Tetragonal V2NbCu3 from first principles

V2NbCu3 was derived from V2MoIr3 (P4/mmm) by replacing Mo by Nb, then replacing Ir by Cu.

Method
PBEsol: plane-wave DFT (our DFT code), gave the structure
HSE06: hybrid DFT (our DFT code), relaxed for itself
SevenNet-0: machine-learned potential, relaxed for itself
HSEsol: hybrid DFT (our DFT code), relaxed for itself

Computing times, on virtual CPUs of a shared AMD EPYC server
Method | k-points | One run
PBEsol (our DFT code) | 14×14×4 | 41 s on 1 CPU
r2SCAN (our DFT code) | 14×14×4 | 35 s on 1 CPU
TM (VASP) | 14×14×4 | not given
HSE06 (our DFT code) | 11×11×3 | 44 s on 4 CPUs
HSEsol (our DFT code) | 11×11×3 | 38 s on 4 CPUs
SevenNet-0 | n/a | under 1 s on 1 CPU
One run is the wall time to compute the 6-atom cell from scratch, at fixed geometry with those k-points, plus any analysis of its bands, orbitals and charges, which differs between methods.

HSE06 tends to make a metal's bands too wide and its moments too large, so a GGA is often nearer to measurement. HSEsol tends to make a metal's bands too wide and its moments too large, so a GGA is often nearer to measurement. HSEsol is HSE06's screened hybrid on PBEsol in place of PBE. The density of states is a broadened average over interpolated bands, and can be 20% or more from the value at the Fermi level itself.

Structure
The crystal is tetragonal (P4/mmm). Its primitive cell in POSCAR format:
V2NbCu3
1.0
2.599 0 0
0 2.599 0
0 0 11.4933
V Nb Cu
2 1 3
Direct
0 0 0.3391
0 0 0.6609
0 0 0
0.5 0.5 0.5
0.5 0.5 0.1799
0.5 0.5 0.8201

Properties
Property | PBEsol | HSE06 | SevenNet-0 | HSEsol
Formation energy (eV/atom) | 0.127 | 0.220 | 0.150 | n/a
Volume per atom (Å³) | 12.94 | 13.29 | 13.59 | 12.88
Bulk modulus (GPa) | 185 | 169 | 140 | 184
Density of states at E_F (states/eV per atom) | 1.02 | 0.71 | n/a | 0.71
Shear modulus (GPa) | 65 | 57 | 38 | 59
Debye temperature from elasticity (K) | 401 | 375 | 311 | 382
Highest phonon at Γ (cm⁻¹) | 274 | 271 | 305 | 280

It has no band gap in PBEsol. It has none in HSE06 or HSEsol either.

Stability
At 0 K, PBEsol finds no imaginary vibration at the zone centre. In PBEsol it is unstable against its elements.